Orthorhombic Sn2SiGeSe8 from first principles

This crystal was built from SnGeO4 (Pmmm; itself made from SnO2 by substitution) by replacing 50% of the Ge by Si in an ordered pattern, then replacing O by Se.

The geometry is from PBEsol (VASP, 520 eV cutoff) under symmetry constraints. Values from the machine-learned potential MACE-MPA-0 follow a separate relaxation.

Computing times, on virtual CPUs of a shared server
Method | k-points | One run
PBEsol (VASP) | 9×5×4 | 2.6 min on 4 CPUs
MACE-MPA-0 | n/a | under 1 s on 1 CPU
One run is the wall time to compute the 12-atom cell from scratch, at fixed geometry with those k-points, plus any analysis of its bands, orbitals and charges, which differs between methods.

A machine-learned potential finds that this structure, once disturbed, distorts and gains at least 182 meV per atom. The density of states is a broadened average over interpolated bands, and can be 20% or more from the value at the Fermi level itself.

Method | Formation energy (eV/atom) | Volume per atom (Å³) | Density of states within 0.4 eV of E_F (states/eV per atom)
PBEsol | −0.054 | 24.93 | 0.42
MACE-MPA-0 | −0.047 | 26.01 | n/a

It has no band gap in PBEsol, and the states at the Fermi level are mainly Se p.

At 0 K, MACE-MPA-0 finds it unstable, with imaginary vibration at the zone centre (down to 123i cm⁻¹).

data_Sn2SiGeSe8
_symmetry_space_group_name_H-M 'Pmmm'
_symmetry_Int_Tables_number 47
_cell_length_a 3.846
_cell_length_b 8.716
_cell_length_c 8.925
_cell_angle_alpha 90
_cell_angle_beta 90
_cell_angle_gamma 90
loop_
_atom_site_label
_atom_site_fract_x
_atom_site_fract_y
_atom_site_fract_z
Se1 0.5 0.2884 0.5
Se2 0 0 0.3193
Se3 0.5 0.1862 0
Se4 0 0.5 0.1984
Si1 0.5 0 0.5
Ge1 0 0 0
Sn1 0.5 0.5 0
Sn2 0 0.5 0.5